Crystal record: YTiO3 (R-3c)

This crystal was derived from YAlO3 (Pm-3m; itself made from LaAlO3 by substitution) by relaxing it anew from a structure of space group R-3c, then replacing Al by Ti.

Quantum ESPRESSO relaxed the cell in PBE, with PseudoDojo 0.4.1 norm-conserving PBE pseudopotentials, cutoffs of 80 Ry for the orbitals and 320 Ry for the density, and Gaussian smearing of 0.1 eV. A copy was also relaxed with the machine-learned potential SevenNet-0.

Computing times, on virtual CPUs of a shared server
Method | k-points | One run
PBE (Quantum ESPRESSO) | 7×7×7 | 4.1 min on 8 CPUs
SevenNet-0 | n/a | under 1 s on 1 CPU
One run is the wall time to compute the 10-atom cell from scratch, at fixed geometry with those k-points, plus any analysis of its bands, orbitals and charges, which differs between methods.

A machine-learned potential finds that this structure, once disturbed, distorts and gains at least 69 meV per atom. The density of states is a broadened average over interpolated bands, and can be 20% or more from the value at the Fermi level itself. PBE often misses the gap of magnetic compounds like this one. Bulk YTiO3 was computed with parallel spins. At its relaxed geometry under PBE, one antiparallel start ends about 65 meV per magnetic atom higher, and no other order was tried.

The crystal is trigonal (R-3c). Its primitive cell in fractional coordinates:
a, b, c = 5.411, 5.411, 5.411 Å; α, β, γ = 62.07°, 62.07°, 62.07°
O 0.75 0.1483 0.3517
O 0.1483 0.3517 0.75
O 0.6483 0.25 0.8517
O 0.3517 0.75 0.1483
O 0.8517 0.6483 0.25
O 0.25 0.8517 0.6483
Ti 0 0 0
Ti 0.5 0.5 0.5
Y 0.25 0.25 0.25
Y 0.75 0.75 0.75

Formation energy (eV/atom): PBE gives −3.131, SevenNet-0 gives −3.182
Spin moment per atom (μB): PBE gives 0.20
Volume per atom (Å³): PBE gives 11.72, SevenNet-0 gives 11.83
Density of states at E_F (states/eV per atom): PBE gives 0.36

It has no band gap in PBE, and the states at the Fermi level are mainly Ti d.

A sample of this composition has been made, with a cell that fits Pnma (Voufack et al., 2019).

At 0 K, SevenNet-0 finds it unstable, with imaginary vibration at the zone centre (down to 126i cm⁻¹).